Relaxed structures: ZrTiC

In ZrTiC, every Zr atom was replaced by Nb or Ta. Each began in the structure of ZrTiC, and the atoms and the lattice relaxed within its symmetry.

ZrTiC (Pmmn), relaxed in r2SCAN:
{"group": "Pmmn", "origin": 2, "cell": {"a": 3.231, "b": 4.255, "c": 6.692}, "sites": [["C", "2b", 0.25, 0.75, 0.3797], ["Ti", "2a", 0.25, 0.25, 0.4067], ["Zr", "2a", 0.25, 0.25, 0.8543]]}

ZrTiC (Pmmn), relaxed in PBEsol:
{"group": "Pmmn", "origin": 2, "cell": {"a": 3.192, "b": 4.231, "c": 6.608}, "sites": [["C", "2b", 0.25, 0.75, 0.3802], ["Ti", "2a", 0.25, 0.25, 0.4053], ["Zr", "2a", 0.25, 0.25, 0.8565]]}

NbTiC (Pmmn), unstable to distortion according to a learned potential, relaxed in PBEsol:
{"group": "Pmmn", "origin": 2, "cell": {"a": 3.065, "b": 4.231, "c": 6.127}, "sites": [["C", "2b", 0.25, 0.75, 0.3716], ["Nb", "2a", 0.25, 0.25, 0.8733], ["Ti", "2a", 0.25, 0.25, 0.3931]]}

TaTiC (Pmmn), relaxed in PBEsol:
{"group": "Pmmn", "origin": 2, "cell": {"a": 3.047, "b": 4.245, "c": 6.098}, "sites": [["C", "2b", 0.25, 0.75, 0.3711], ["Ta", "2a", 0.25, 0.25, 0.8755], ["Ti", "2a", 0.25, 0.25, 0.3927]]}

TaTiC (Pmmn), held on the lattice of ZrTiC, relaxed in r2SCAN:
{"group": "Pmmn", "origin": 2, "cell": {"a": 3.231, "b": 4.255, "c": 6.693}, "sites": [["C", "2b", 0.25, 0.75, 0.3647], ["Ta", "2a", 0.25, 0.25, 0.8597], ["Ti", "2a", 0.25, 0.25, 0.4045]]}

TaTiC (Pmmn), held on the lattice of ZrTiC, relaxed in PBEsol:
{"group": "Pmmn", "origin": 2, "cell": {"a": 3.192, "b": 4.231, "c": 6.608}, "sites": [["C", "2b", 0.25, 0.75, 0.3657], ["Ta", "2a", 0.25, 0.25, 0.8613], ["Ti", "2a", 0.25, 0.25, 0.4044]]}
